Relaxed structures: InGaNAs

In InGaNAs, every In atom was replaced by Al or Sb. Each began in the structure of InGaNAs, and the atoms and the lattice relaxed within its symmetry.

InGaNAs (Pmm2), relaxed in r2SCAN (VASP):
{"group": "Pmm2", "cell": {"a": 3.704, "b": 3.787, "c": 16.116}, "sites": [["As", "1b", 0, 0.5, 0.0796], ["As", "1b", 0, 0.5, 0.4129], ["As", "1b", 0, 0.5, 0.7465], ["Ga", "1a", 0, 0, 0.3232], ["Ga", "1a", 0, 0, 0.6558], ["Ga", "1d", 0.5, 0.5, 0.8394], ["In", "1a", 0, 0, 0.9725], ["In", "1d", 0.5, 0.5, 0.1903], ["In", "1d", 0.5, 0.5, 0.5237], ["N", "1c", 0.5, 0, 0.2625], ["N", "1c", 0.5, 0, 0.5955], ["N", "1c", 0.5, 0, 0.898]]}

InGaNAs (Pmm2), relaxed in PBEsol (VASP):
{"group": "Pmm2", "cell": {"a": 3.653, "b": 3.784, "c": 16.226}, "sites": [["As", "1b", 0, 0.5, 0.0787], ["As", "1b", 0, 0.5, 0.4126], ["As", "1b", 0, 0.5, 0.7461], ["Ga", "1a", 0, 0, 0.3226], ["Ga", "1a", 0, 0, 0.656], ["Ga", "1d", 0.5, 0.5, 0.8401], ["In", "1a", 0, 0, 0.9718], ["In", "1d", 0.5, 0.5, 0.1912], ["In", "1d", 0.5, 0.5, 0.5256], ["N", "1c", 0.5, 0, 0.2623], ["N", "1c", 0.5, 0, 0.5956], ["N", "1c", 0.5, 0, 0.8975]]}

AlGaNAs (Pmm2), relaxed in r2SCAN (VASP):
{"group": "Pmm2", "cell": {"a": 3.557, "b": 3.59, "c": 15.081}, "sites": [["Al", "1a", 0, 0, 0.0194], ["Al", "1d", 0.5, 0.5, 0.4803], ["Al", "1d", 0.5, 0.5, 0.8129], ["As", "1c", 0.5, 0, 0.2498], ["As", "1c", 0.5, 0, 0.5825], ["As", "1c", 0.5, 0, 0.9158], ["Ga", "1a", 0, 0, 0.3523], ["Ga", "1a", 0, 0, 0.6847], ["Ga", "1d", 0.5, 0.5, 0.1478], ["N", "1b", 0, 0.5, 0.0789], ["N", "1b", 0, 0.5, 0.4213], ["N", "1b", 0, 0.5, 0.7542]]}

AlGaNAs (Pmm2), relaxed in PBEsol (VASP):
{"group": "Pmm2", "cell": {"a": 3.533, "b": 3.578, "c": 15.192}, "sites": [["Al", "1a", 0, 0, 0.0221], ["Al", "1d", 0.5, 0.5, 0.4788], ["Al", "1d", 0.5, 0.5, 0.8112], ["As", "1c", 0.5, 0, 0.2499], ["As", "1c", 0.5, 0, 0.5821], ["As", "1c", 0.5, 0, 0.9158], ["Ga", "1a", 0, 0, 0.353], ["Ga", "1a", 0, 0, 0.6856], ["Ga", "1d", 0.5, 0.5, 0.1479], ["N", "1b", 0, 0.5, 0.0798], ["N", "1b", 0, 0.5, 0.4206], ["N", "1b", 0, 0.5, 0.7534]]}

SbGaNAs (Pmm2), unstable to distortion according to a learned potential, relaxed in r2SCAN (VASP):
{"group": "Pmm2", "cell": {"a": 3.264, "b": 3.791, "c": 19.626}, "sites": [["As", "1b", 0, 0.5, 0.0541], ["As", "1b", 0, 0.5, 0.4016], ["As", "1b", 0, 0.5, 0.7443], ["Ga", "1a", 0, 0, 0.3257], ["Ga", "1a", 0, 0, 0.6688], ["Ga", "1d", 0.5, 0.5, 0.8347], ["N", "1c", 0.5, 0, 0.2659], ["N", "1c", 0.5, 0, 0.6131], ["N", "1c", 0.5, 0, 0.8812], ["Sb", "1a", 0, 0, 0.9543], ["Sb", "1d", 0.5, 0.5, 0.2067], ["Sb", "1d", 0.5, 0.5, 0.5495]]}

SbGaNAs (Pmm2), unstable to distortion according to a learned potential, relaxed in PBEsol (VASP):
{"group": "Pmm2", "cell": {"a": 3.138, "b": 3.853, "c": 19.416}, "sites": [["As", "1b", 0, 0.5, 0.0655], ["As", "1b", 0, 0.5, 0.4003], ["As", "1b", 0, 0.5, 0.7398], ["Ga", "1a", 0, 0, 0.324], ["Ga", "1a", 0, 0, 0.6623], ["Ga", "1d", 0.5, 0.5, 0.8446], ["N", "1c", 0.5, 0, 0.2628], ["N", "1c", 0.5, 0, 0.6047], ["N", "1c", 0.5, 0, 0.884], ["Sb", "1a", 0, 0, 0.9638], ["Sb", "1d", 0.5, 0.5, 0.2052], ["Sb", "1d", 0.5, 0.5, 0.543]]}
